Relaxed structures: TaSTe

Sheets with different numbers of (0001) layers were taken from layered TaSTe, stacked as in the bulk. Indices refer to the conventional cell of the ordered crystal (R3m). Each sheet stands free in vacuum, and its atoms and in-plane lattice relaxed.

A sheet of TaSTe (R3m), 1 layer, relaxed in PBE+D3(BJ) (VASP):
3
Lattice="3.4851 0 0 -1.7425 3.0182 0 0 0 16.3903" pbc="T T F"
S 0 2.012 6.506
Ta 0 0 7.932
Te 0 2.012 9.886

A sheet of TaSTe (R3m), 2 layers, relaxed in PBE+D3(BJ) (VASP):
6
Lattice="3.476 0 0 -1.738 3.0103 0 0 0 22.7125" pbc="T T F"
S 0 2.007 6.493
Ta 0 0 7.923
Te 0 2.007 9.882
S 0 0 12.834
Ta 1.738 1.003 14.265
Te 0 0 16.217

A sheet of TaSTe (R3m), 3 layers, relaxed in PBE+D3(BJ) (VASP):
9
Lattice="3.4731 0 0 -1.7365 3.0078 0 0 0 29.0346" pbc="T T F"
S 0 2.005 6.49
Ta 0 0 7.921
Te 0 2.005 9.88
S 0 0 12.824
Ta 1.737 1.003 14.256
Te 0 0 16.21
S 1.737 1.003 19.158
Ta 0 2.005 20.59
Te 1.737 1.003 22.543
